Relaxed structures: MoNi5

In MoNi5, one Ni atom in 30 (site 3 of 3) was replaced by Fe, Pd or Pt. All runs used one cell of 36 atoms, in which the atoms and the lattice relaxed.

MoNi5 (Cmmm), relaxed in HSE06:
{"group": "Cmmm", "cell": {"a": 3.551, "b": 10.548, "c": 3.572}, "sites": [["Mo", "2a", 0, 0, 0], ["Ni", "2c", 0, 0.5, 0.5], ["Ni", "4i", 0, 0.3383, 0], ["Ni", "4j", 0, 0.1668, 0.5]]}

Fe substituting for Ni (site 3 of 3) in MoNi5 (Cmmm), 1 in 30, spin-polarized, relaxed in r2SCAN:
{"group": "Amm2", "cell": {"a": 7.161, "b": 10.673, "c": 10.601}, "sites": [["Fe", "2a", 0, 0, 0.5113], ["Mo", "4c", 0.2543, 0, 0.3292], ["Mo", "8f", 0.2492, 0.1669, 0.8342], ["Ni", "2a", 0, 0, 0.1645], ["Ni", "2a", 0, 0, 0.8325], ["Ni", "2b", 0.5, 0, 0.164], ["Ni", "2b", 0.5, 0, 0.5011], ["Ni", "2b", 0.5, 0, 0.8341], ["Ni", "4c", 0.2494, 0, 0.997], ["Ni", "4c", 0.2509, 0, 0.669], ["Ni", "4d", 0, 0.1635, 0.3342], ["Ni", "4d", 0, 0.1673, 0.0007], ["Ni", "4d", 0, 0.1693, 0.6662], ["Ni", "4e", 0.5, 0.1663, 0.6652], ["Ni", "4e", 0.5, 0.1666, 0.0012], ["Ni", "4e", 0.5, 0.168, 0.3332], ["Ni", "8f", 0.2497, 0.1677, 0.1687], ["Ni", "8f", 0.251, 0.1653, 0.4972]]}

Fe substituting for Ni (site 3 of 3) in MoNi5 (Cmmm), 1 in 30, spin-polarized, relaxed in PBEsol:
{"group": "Amm2", "cell": {"a": 7.114, "b": 10.683, "c": 10.53}, "sites": [["Fe", "2a", 0, 0, 0.5029], ["Mo", "4c", 0.249, 0, 0.3336], ["Mo", "8f", 0.2497, 0.1666, 0.8333], ["Ni", "2a", 0, 0, 0.1648], ["Ni", "2a", 0, 0, 0.8332], ["Ni", "2b", 0.5, 0, 0.1653], ["Ni", "2b", 0.5, 0, 0.501], ["Ni", "2b", 0.5, 0, 0.8327], ["Ni", "4c", 0.2493, 0, 0.6678], ["Ni", "4c", 0.2503, 0, 0.9974], ["Ni", "4d", 0, 0.166, 0.0015], ["Ni", "4d", 0, 0.1664, 0.3345], ["Ni", "4d", 0, 0.1671, 0.6646], ["Ni", "4e", 0.5, 0.166, 0.0014], ["Ni", "4e", 0.5, 0.1667, 0.6651], ["Ni", "4e", 0.5, 0.1677, 0.3337], ["Ni", "8f", 0.2501, 0.1668, 0.1693], ["Ni", "8f", 0.2503, 0.1672, 0.4977]]}

Pd substituting for Ni (site 3 of 3) in MoNi5 (Cmmm), 1 in 30, relaxed in r2SCAN:
{"group": "Amm2", "cell": {"a": 7.18, "b": 10.72, "c": 10.605}, "sites": [["Mo", "4c", 0.2556, 0, 0.3285], ["Mo", "8f", 0.2497, 0.1668, 0.8345], ["Ni", "2a", 0, 0, 0.1653], ["Ni", "2a", 0, 0, 0.8332], ["Ni", "2b", 0.5, 0, 0.1625], ["Ni", "2b", 0.5, 0, 0.5006], ["Ni", "2b", 0.5, 0, 0.8361], ["Ni", "4c", 0.2487, 0, 0.9972], ["Ni", "4c", 0.2555, 0, 0.6735], ["Ni", "4d", 0, 0.1673, 0.0014], ["Ni", "4d", 0, 0.1676, 0.3307], ["Ni", "4d", 0, 0.1695, 0.6684], ["Ni", "4e", 0.5, 0.1662, 0.666], ["Ni", "4e", 0.5, 0.1666, 0.0013], ["Ni", "4e", 0.5, 0.1669, 0.3319], ["Ni", "8f", 0.2505, 0.1671, 0.1689], ["Ni", "8f", 0.2545, 0.1685, 0.4965], ["Pd", "2a", 0, 0, 0.5046]]}

Pd substituting for Ni (site 3 of 3) in MoNi5 (Cmmm), 1 in 30, relaxed in PBEsol:
{"group": "Amm2", "cell": {"a": 7.149, "b": 10.688, "c": 10.584}, "sites": [["Mo", "4c", 0.2553, 0, 0.3288], ["Mo", "8f", 0.2498, 0.1668, 0.8344], ["Ni", "2a", 0, 0, 0.1654], ["Ni", "2a", 0, 0, 0.8333], ["Ni", "2b", 0.5, 0, 0.1627], ["Ni", "2b", 0.5, 0, 0.5006], ["Ni", "2b", 0.5, 0, 0.836], ["Ni", "4c", 0.2487, 0, 0.9973], ["Ni", "4c", 0.2551, 0, 0.6731], ["Ni", "4d", 0, 0.1672, 0.0014], ["Ni", "4d", 0, 0.1676, 0.3309], ["Ni", "4d", 0, 0.1692, 0.6683], ["Ni", "4e", 0.5, 0.1663, 0.6661], ["Ni", "4e", 0.5, 0.1666, 0.0012], ["Ni", "4e", 0.5, 0.167, 0.3321], ["Ni", "8f", 0.2505, 0.1671, 0.1689], ["Ni", "8f", 0.2544, 0.1685, 0.4966], ["Pd", "2a", 0, 0, 0.5042]]}

Pd substituting for Ni (site 3 of 3) in MoNi5 (Cmmm), 1 in 30, relaxed in HSE06:
{"group": "Amm2", "cell": {"a": 7.171, "b": 10.673, "c": 10.617}, "sites": [["Mo", "4c", 0.2556, 0, 0.3282], ["Mo", "8f", 0.2496, 0.1668, 0.8347], ["Ni", "2a", 0, 0, 0.1668], ["Ni", "2a", 0, 0, 0.8329], ["Ni", "2b", 0.5, 0, 0.1637], ["Ni", "2b", 0.5, 0, 0.4991], ["Ni", "2b", 0.5, 0, 0.8354], ["Ni", "4c", 0.2488, 0, 0.9948], ["Ni", "4c", 0.2546, 0, 0.6753], ["Ni", "4d", 0, 0.1671, 0.0002], ["Ni", "4d", 0, 0.1681, 0.3313], ["Ni", "4d", 0, 0.1692, 0.6696], ["Ni", "4e", 0.5, 0.1663, 0.6674], ["Ni", "4e", 0.5, 0.1665, 0.3321], ["Ni", "4e", 0.5, 0.1665, 0.9998], ["Ni", "8f", 0.2505, 0.1669, 0.1714], ["Ni", "8f", 0.2543, 0.1689, 0.4942], ["Pd", "2a", 0, 0, 0.5037]]}

Pt substituting for Ni (site 3 of 3) in MoNi5 (Cmmm), 1 in 30, relaxed in r2SCAN:
{"group": "Amm2", "cell": {"a": 7.179, "b": 10.725, "c": 10.619}, "sites": [["Mo", "4c", 0.2551, 0, 0.3278], ["Mo", "8f", 0.2503, 0.1668, 0.8346], ["Ni", "2a", 0, 0, 0.1649], ["Ni", "2a", 0, 0, 0.8347], ["Ni", "2b", 0.5, 0, 0.1617], ["Ni", "2b", 0.5, 0, 0.5001], ["Ni", "2b", 0.5, 0, 0.8359], ["Ni", "4c", 0.2491, 0, 0.9973], ["Ni", "4c", 0.2549, 0, 0.6734], ["Ni", "4d", 0, 0.1664, 0.0017], ["Ni", "4d", 0, 0.1687, 0.6682], ["Ni", "4d", 0, 0.1689, 0.3312], ["Ni", "4e", 0.5, 0.1661, 0.6662], ["Ni", "4e", 0.5, 0.1668, 0.3323], ["Ni", "4e", 0.5, 0.1669, 0.0013], ["Ni", "8f", 0.2509, 0.1672, 0.169], ["Ni", "8f", 0.2544, 0.1687, 0.4966], ["Pt", "2a", 0, 0, 0.5035]]}

Pt substituting for Ni (site 3 of 3) in MoNi5 (Cmmm), 1 in 30, relaxed in PBEsol:
{"group": "Amm2", "cell": {"a": 7.148, "b": 10.694, "c": 10.597}, "sites": [["Mo", "4c", 0.2549, 0, 0.3281], ["Mo", "8f", 0.2503, 0.1667, 0.8345], ["Ni", "2a", 0, 0, 0.165], ["Ni", "2a", 0, 0, 0.8347], ["Ni", "2b", 0.5, 0, 0.1619], ["Ni", "2b", 0.5, 0, 0.5], ["Ni", "2b", 0.5, 0, 0.8359], ["Ni", "4c", 0.2491, 0, 0.9974], ["Ni", "4c", 0.2547, 0, 0.6732], ["Ni", "4d", 0, 0.1664, 0.0016], ["Ni", "4d", 0, 0.1686, 0.6682], ["Ni", "4d", 0, 0.1687, 0.3314], ["Ni", "4e", 0.5, 0.1661, 0.6662], ["Ni", "4e", 0.5, 0.1668, 0.0012], ["Ni", "4e", 0.5, 0.1669, 0.3323], ["Ni", "8f", 0.2508, 0.1672, 0.1689], ["Ni", "8f", 0.2543, 0.1686, 0.4966], ["Pt", "2a", 0, 0, 0.5033]]}

Pt substituting for Ni (site 3 of 3) in MoNi5 (Cmmm), 1 in 30, relaxed in HSE06:
{"group": "Amm2", "cell": {"a": 7.169, "b": 10.677, "c": 10.629}, "sites": [["Mo", "4c", 0.2543, 0, 0.3276], ["Mo", "8f", 0.2502, 0.1667, 0.8348], ["Ni", "2a", 0, 0, 0.1664], ["Ni", "2a", 0, 0, 0.8337], ["Ni", "2b", 0.5, 0, 0.1629], ["Ni", "2b", 0.5, 0, 0.4985], ["Ni", "2b", 0.5, 0, 0.8349], ["Ni", "4c", 0.2492, 0, 0.9947], ["Ni", "4c", 0.2541, 0, 0.6749], ["Ni", "4d", 0, 0.166, 0.0004], ["Ni", "4d", 0, 0.1685, 0.6691], ["Ni", "4d", 0, 0.1698, 0.3321], ["Ni", "4e", 0.5, 0.1663, 0.6677], ["Ni", "4e", 0.5, 0.1664, 0.3326], ["Ni", "4e", 0.5, 0.1668, 0.9997], ["Ni", "8f", 0.251, 0.1667, 0.1714], ["Ni", "8f", 0.2541, 0.1692, 0.4947], ["Pt", "2a", 0, 0, 0.5024]]}
